Relaxed structures: YScCSe

Films of YScCSe with (11-20) faces were cut to different thicknesses. Each has the bulk's composition, and bare surfaces. Indices refer to the conventional cell of the ordered crystal (R3m). The in-plane lattice was held at the bulk's, and all atoms relaxed.

YScCSe (R3m), relaxed in r2SCAN+rVV10:
{"group": "R3m", "cell": {"a": 3.599, "c": 19.36}, "sites": [["C", "3a", 0, 0, 0.5964], ["Sc", "3a", 0, 0, 0.2013], ["Se", "3a", 0, 0, 0.7739], ["Y", "3a", 0, 0, 0.0002]]}

The (11-20) surface of YScCSe (R3m), 3.6 Å film, relaxed in HSE06:
8
Lattice="6.7887 0.0001 0 -1.9064 5.9321 0 0 0 14.7842" pbc="T T F"
Se 3.109 4.012 5.945
Y -1.019 3.437 6.422
Sc 2.33 1.533 6.862
C -0.329 5.422 7.131
C 0.625 2.456 7.653
Sc 1.377 4.499 7.922
Y -0.065 0.471 8.363
Se 4.062 1.046 8.839

The (11-20) surface of YScCSe (R3m), 3.6 Å film, relaxed in PBEsol:
8
Lattice="6.7339 0.0002 0 -1.8909 5.8838 0 0 0 14.7842" pbc="T T F"
Se 3.094 4.125 6.051
Y -1.054 3.336 6.501
Sc 2.321 1.492 6.805
C -0.301 5.334 7.144
C 0.644 2.392 7.64
Sc 1.375 4.434 7.98
Y -0.109 0.394 8.284
Se 4.039 1.183 8.733

The (11-20) surface of YScCSe (R3m), 3.6 Å film, relaxed in r2SCAN:
8
Lattice="6.7966 -0.0044 0 -1.9125 5.9513 0 0 0 14.7842" pbc="T T F"
Se 3.11 4.046 5.962
Y -1.029 3.437 6.425
Sc 2.335 1.533 6.854
C -0.328 5.429 7.129
C 0.628 2.454 7.655
Sc 1.379 4.509 7.93
Y -0.073 0.461 8.359
Se 4.066 1.07 8.822

The (11-20) surface of YScCSe (R3m), 3.6 Å film, relaxed in r2SCAN+rVV10:
8
Lattice="6.7801 -0.0034 0 -1.9071 5.9342 0 0 0 14.7842" pbc="T T F"
Se 3.103 4.062 5.98
Y -1.032 3.412 6.435
Sc 2.331 1.525 6.84
C -0.323 5.406 7.13
C 0.631 2.439 7.655
Sc 1.377 4.492 7.944
Y -0.078 0.445 8.349
Se 4.056 1.095 8.804

The (11-20) surface of YScCSe (R3m), 5.4 Å film, relaxed in HSE06:
12
Lattice="6.7887 0.0001 0 -1.9064 5.9321 0 0 0 16.5684" pbc="T T F"
Se 3.132 4.011 6.035
Y -0.934 3.356 6.345
Sc 2.146 1.598 6.75
C -0.302 5.417 6.78
Se 4.287 1.402 8.284
C 0.71 2.392 8.284
Sc 1.189 4.725 8.284
Y 4.794 5.931 8.284
Sc 2.146 1.598 9.819
C -0.302 5.417 9.788
Y -0.934 3.356 10.223
Se 3.132 4.011 10.533

The (11-20) surface of YScCSe (R3m), 5.4 Å film, relaxed in PBEsol:
12
Lattice="6.7339 0.0002 0 -1.8909 5.8838 0 0 0 16.5684" pbc="T T F"
Se 3.116 4.028 6.137
Y -0.923 3.279 6.388
Sc 2.122 1.591 6.75
C -0.293 5.365 6.792
Se 4.246 1.415 8.284
C 0.684 2.369 8.284
Sc 1.198 4.693 8.284
Y 4.738 5.859 8.284
Sc 2.122 1.591 9.818
C -0.293 5.365 9.776
Y -0.923 3.279 10.18
Se 3.116 4.028 10.431

The (11-20) surface of YScCSe (R3m), 5.4 Å film, relaxed in r2SCAN:
12
Lattice="6.7966 -0.0044 0 -1.9125 5.9513 0 0 0 16.5684" pbc="T T F"
Se 3.135 4.032 6.052
Y -0.936 3.358 6.341
Sc 2.148 1.604 6.745
C -0.306 5.43 6.78
Se 4.285 1.402 8.284
C 0.71 2.398 8.284
Sc 1.193 4.74 8.284
Y 4.787 5.942 8.284
Sc 2.148 1.604 9.823
C -0.306 5.43 9.789
Y -0.936 3.358 10.228
Se 3.135 4.032 10.517

The (11-20) surface of YScCSe (R3m), 5.4 Å film, relaxed in r2SCAN+rVV10:
12
Lattice="6.7801 -0.0034 0 -1.9071 5.9342 0 0 0 16.5684" pbc="T T F"
Se 3.127 4.037 6.078
Y -0.932 3.336 6.349
Sc 2.142 1.6 6.745
C -0.302 5.413 6.781
Se 4.276 1.406 8.284
C 0.704 2.39 8.284
Sc 1.198 4.725 8.284
Y 4.771 5.919 8.284
Sc 2.142 1.6 9.824
C -0.302 5.413 9.788
Y -0.932 3.336 10.22
Se 3.127 4.037 10.49

The (11-20) surface of YScCSe (R3m), 7.1 Å film, relaxed in HSE06:
16
Lattice="6.7887 0.0001 0 -1.9064 5.9321 0 0 0 18.3526" pbc="T T F"
Se 3.073 3.987 5.909
Y -0.986 3.318 6.397
Sc 2.143 1.622 6.755
C -0.332 5.384 6.93
C 0.643 2.461 8.049
Sc 1.301 4.648 8.084
Se 4.242 1.335 8.224
Y 0.006 0.121 8.388
Y -0.947 3.087 9.965
Se 3.289 4.301 10.129
Sc 2.254 1.682 10.269
C -0.31 5.427 10.303
C 0.621 2.418 11.423
Sc 1.189 4.588 11.598
Y -0.033 0.352 11.955
Se 4.027 1.021 12.444

The (11-20) surface of YScCSe (R3m), 7.1 Å film, relaxed in PBEsol:
16
Lattice="6.7339 0.0002 0 -1.8909 5.8838 0 0 0 18.3526" pbc="T T F"
Se 3.098 4.047 6.111
Y -0.95 3.247 6.446
Sc 2.127 1.621 6.773
C -0.303 5.343 6.927
C 0.639 2.408 8.12
Se 4.2 1.33 8.218
Sc 1.243 4.636 8.197
Y 6.688 0.058 8.337
Y 5.742 3 10.016
Se 3.255 4.272 10.134
Sc 2.189 1.695 10.156
C -0.307 5.35 10.233
C 0.642 2.401 11.426
Sc 1.182 4.563 11.58
Y -0.005 0.305 11.907
Se 4.044 1.105 12.242

The (11-20) surface of YScCSe (R3m), 7.1 Å film, relaxed in r2SCAN:
16
Lattice="6.7966 -0.0044 0 -1.9125 5.9513 0 0 0 18.3526" pbc="T T F"
Se 3.073 4.009 5.92
Y -0.991 3.321 6.39
Sc 2.147 1.628 6.749
C -0.337 5.397 6.927
C 0.647 2.467 8.052
Sc 1.303 4.662 8.083
Se 4.244 1.337 8.217
Y 0 0.117 8.386
Y -0.956 3.093 9.966
Se 3.288 4.313 10.136
Sc 2.259 1.687 10.269
C -0.309 5.443 10.301
C 0.619 2.422 11.426
Sc 1.19 4.603 11.604
Y -0.035 0.346 11.963
Se 4.03 1.034 12.433

The (11-20) surface of YScCSe (R3m), 7.1 Å film, relaxed in r2SCAN+rVV10:
16
Lattice="6.7801 -0.0034 0 -1.9071 5.9342 0 0 0 18.3526" pbc="T T F"
Se 3.086 4.033 5.989
Y -0.974 3.3 6.398
Sc 2.143 1.627 6.755
C -0.325 5.384 6.919
C 0.647 2.446 8.081
Sc 1.277 4.66 8.13
Se 4.231 1.335 8.218
Y -0.02 0.091 8.361
Y -0.973 3.058 9.992
Se 3.278 4.302 10.134
Sc 2.231 1.693 10.223
C -0.307 5.413 10.271
C 0.629 2.417 11.434
Sc 1.189 4.594 11.597
Y -0.021 0.333 11.954
Se 4.039 1.065 12.363

The (11-20) surface of YScCSe (R3m), 8.9 Å film, relaxed in HSE06:
20
Lattice="6.7887 0.0001 0 -1.9064 5.9321 0 0 0 20.1368" pbc="T T F"
Se 3.105 3.983 5.938
Y -0.958 3.332 6.351
Sc 2.151 1.63 6.773
C -0.313 5.396 6.841
Se 4.267 1.381 8.196
Y 6.734 0.016 8.281
C 0.692 2.396 8.255
Sc 1.175 4.74 8.267
Sc 2.086 1.733 10.068
Y -0.918 3.033 10.068
Se 3.239 4.26 10.068
C -0.267 5.381 10.068
Y 6.734 0.016 11.856
Se 4.267 1.381 11.941
C 0.692 2.396 11.882
Sc 1.175 4.74 11.87
C -0.313 5.396 13.296
Sc 2.151 1.63 13.363
Y -0.958 3.332 13.786
Se 3.105 3.983 14.199

The (11-20) surface of YScCSe (R3m), 8.9 Å film, relaxed in PBEsol:
20
Lattice="6.7339 0.0002 0 -1.8909 5.8838 0 0 0 20.1368" pbc="T T F"
Se 3.106 4.025 6.098
Y -0.934 3.262 6.417
Sc 2.135 1.626 6.787
C -0.291 5.356 6.862
Se 4.217 1.373 8.225
C 0.671 2.371 8.26
Sc 1.18 4.705 8.292
Y 4.768 5.879 8.28
Sc 2.059 1.714 10.068
Y -0.926 2.992 10.068
Se 3.208 4.215 10.068
C -0.28 5.324 10.068
Sc 1.18 4.705 11.845
Se 4.217 1.373 11.912
C 0.671 2.371 11.877
Y 4.768 5.879 11.857
C -0.291 5.356 13.275
Sc 2.135 1.626 13.35
Y -0.934 3.262 13.72
Se 3.106 4.025 14.039

The (11-20) surface of YScCSe (R3m), 8.9 Å film, relaxed in r2SCAN:
20
Lattice="6.7966 -0.0044 0 -1.9125 5.9513 0 0 0 20.1368" pbc="T T F"
Se 3.105 4.005 5.949
Y -0.961 3.337 6.341
Sc 2.153 1.638 6.764
C -0.316 5.411 6.836
Se 4.267 1.38 8.187
Y 6.736 0.009 8.275
C 0.695 2.402 8.253
Sc 1.178 4.755 8.265
Sc 2.092 1.74 10.068
Y -0.925 3.038 10.068
Se 3.24 4.271 10.068
C -0.27 5.394 10.068
Y 6.736 0.009 11.861
Se 4.267 1.38 11.95
C 0.695 2.402 11.883
Sc 1.178 4.755 11.872
C -0.316 5.411 13.301
Sc 2.153 1.638 13.373
Y -0.961 3.337 13.796
Se 3.105 4.005 14.188

The (11-20) surface of YScCSe (R3m), 8.9 Å film, relaxed in r2SCAN+rVV10:
20
Lattice="6.7801 -0.0034 0 -1.9071 5.9342 0 0 0 20.1368" pbc="T T F"
Se 3.103 4.021 5.998
Y -0.952 3.316 6.355
Sc 2.149 1.634 6.767
C -0.309 5.397 6.838
Se 4.252 1.378 8.2
Y 6.713 0.003 8.273
C 0.688 2.393 8.253
Sc 1.181 4.741 8.269
Sc 2.085 1.73 10.068
Y -0.926 3.024 10.068
Se 3.23 4.256 10.068
C -0.272 5.376 10.068
Y 6.713 0.003 11.863
Se 4.252 1.378 11.937
C 0.688 2.393 11.884
Sc 1.181 4.741 11.867
C -0.309 5.397 13.299
Sc 2.149 1.634 13.369
Y -0.952 3.316 13.782
Se 3.103 4.021 14.139
